Relaxed structures: Cu

In pure Cu, every Cu atom was replaced by Ag or Au. Each began in the structure of Cu, and the atoms and the lattice relaxed within its symmetry.

Cu (Fm-3m), relaxed in WC (SIESTA):
{"group": "Fm-3m", "cell": {"a": 3.556}, "sites": [["Cu", "4a", 0, 0, 0]]}
